LaCeB8C4 (I4/mmm)

LaCeB8C4 was built from LaB4C2 (P4/mmm; itself made from LaB6 by substitution) by replacing 50% of the La by Nd in an ordered pattern, then replacing Nd by Ce.

How was it computed?
The geometry is from LDA (VASP, 520 eV cutoff) under symmetry constraints. Values from the machine-learned potential PET-OMat-S follow a separate relaxation.

Computing times, on virtual CPUs of a shared server
Method | k-points | One run
LDA (VASP) | 8×8×8 | 1.8 min on 4 CPUs
PET-OMat-S | n/a | under 1 s on 1 CPU
One run is the wall time to compute the 14-atom cell from scratch, at fixed geometry with those k-points, plus any analysis of its bands, orbitals and charges, which differs between methods.

A machine-learned potential finds that this structure, once disturbed, distorts and gains at least 5 meV per atom. The density of states is a broadened average over interpolated bands, and can be 20% or more from the value at the Fermi level itself. The formation energy's elemental references include diamond-cubic C. LDA: Without U the 4f levels lie too near the Fermi level.

Where are the atoms?
{"space_group": "I4/mmm (No. 139)", "abc_angstrom": [5.835, 5.835, 7.383], "angles": [90, 90, 90], "sites": [["B", "16k", 0.1528, 0.3472, 0.25], ["C", "8g", 0, 0.5, 0.0984], ["Ce", "2a", 0, 0, 0], ["La", "2b", 0, 0, 0.5]]}

What is known of its stability?
At 0 K, PET-OMat-S finds it unstable, with imaginary vibration at the zone centre (down to 111i cm⁻¹).

What does the calculation predict?
Method | Formation energy (eV/atom) | Volume per atom (Å³) | Bulk modulus (GPa) | Density of states within 0.4 eV of E_F (states/eV per atom)
LDA | −0.001 | 8.98 | n/a | 0.43
PET-OMat-S | −0.009 | 9.30 | 220 | n/a

It has no band gap in LDA.